Relaxed structures: PbSe

Hydrostatic pressure was applied to PbSe. The atoms and the lattice relaxed at each pressure.

PbSe (Cmcm), at 1 GPa, relaxed in rev-vdW-DF2 (VASP):
{"group": "Cmcm", "cell": {"a": 4.246, "b": 11.819, "c": 4.455}, "sites": [["Pb", "4c", 0, 0.3732, 0.75], ["Se", "4c", 0, 0.1329, 0.75]]}

PbSe (Cmcm), at 2 GPa, relaxed in rev-vdW-DF2 (VASP):
{"group": "Cmcm", "cell": {"a": 4.216, "b": 11.689, "c": 4.437}, "sites": [["Pb", "4c", 0, 0.3747, 0.75], ["Se", "4c", 0, 0.1323, 0.75]]}

PbSe (Cmcm), at 3 GPa, relaxed in rev-vdW-DF2 (VASP):
{"group": "Cmcm", "cell": {"a": 4.188, "b": 11.58, "c": 4.421}, "sites": [["Pb", "4c", 0, 0.3759, 0.75], ["Se", "4c", 0, 0.1318, 0.75]]}

PbSe (Cmcm), at 4 GPa, relaxed in rev-vdW-DF2 (VASP):
{"group": "Cmcm", "cell": {"a": 4.163, "b": 11.487, "c": 4.405}, "sites": [["Pb", "4c", 0, 0.3768, 0.75], ["Se", "4c", 0, 0.1313, 0.75]]}
